Relaxed structures: CdCu2

Films of CdCu2 with (110) faces were cut to different thicknesses. Each has the bulk's composition, and bare surfaces. The in-plane lattice was held at the bulk's, and all atoms relaxed.

CdCu2 (I4/mmm), relaxed in PBE (GPAW):
{"group": "I4/mmm", "cell": {"a": 3.076, "c": 9.431}, "sites": [["Cd", "2a", 0, 0, 0], ["Cu", "4e", 0, 0, 0.3166]]}

The (110) surface of CdCu2 (I4/mmm), 4.4 Å film, relaxed in PBE (GPAW):
6
Lattice="5.1927 0.0006 0 -1.8223 3.9497 0 0 0 15.1751" pbc="T T F"
Cd -0.911 1.975 6.121
Cu 1.393 0.643 6.716
Cu 1.978 3.308 6.716
Cu 2.889 1.333 8.459
Cu 0.482 2.617 8.459
Cd 0 0 9.054

The (110) surface of CdCu2 (I4/mmm), 6.5 Å film, relaxed in PBE (GPAW):
9
Lattice="5.1927 0.0006 0 -1.8223 3.9497 0 0 0 17.3502" pbc="T T F"
Cd -0.911 1.975 6.316
Cu 1.577 0.728 6.583
Cu 1.793 3.223 6.583
Cd 0 0 8.675
Cu 2.767 1.277 8.675
Cu 0.604 2.674 8.675
Cu 1.577 0.728 10.767
Cu 1.793 3.223 10.767
Cd -0.911 1.975 11.035

The (110) surface of CdCu2 (I4/mmm), 8.7 Å film, relaxed in PBE (GPAW):
12
Lattice="5.1927 0.0006 0 -1.8223 3.9497 0 0 0 19.5252" pbc="T T F"
Cd -0.911 1.975 6.317
Cu 1.578 0.728 6.575
Cu 1.792 3.222 6.575
Cd 0 0 8.673
Cu 2.736 1.263 8.686
Cu 0.634 2.688 8.686
Cu 1.545 0.713 10.839
Cu 1.825 3.237 10.839
Cd -0.911 1.975 10.852
Cu 2.703 1.247 12.95
Cu 0.667 2.703 12.95
Cd 0 0 13.208

The (110) surface of CdCu2 (I4/mmm), 10.9 Å film, relaxed in PBE (GPAW):
15
Lattice="5.1927 0.0006 0 -1.8223 3.9497 0 0 0 21.7003" pbc="T T F"
Cd -0.911 1.975 6.303
Cu 1.571 0.725 6.574
Cu 1.8 3.226 6.574
Cd 0 0 8.687
Cu 2.738 1.263 8.678
Cu 0.633 2.687 8.678
Cu 1.579 0.728 10.85
Cd -0.911 1.975 10.85
Cu 1.792 3.222 10.85
Cd 0 0 13.013
Cu 2.738 1.263 13.022
Cu 0.633 2.687 13.022
Cu 1.571 0.725 15.126
Cu 1.8 3.226 15.126
Cd -0.911 1.975 15.398
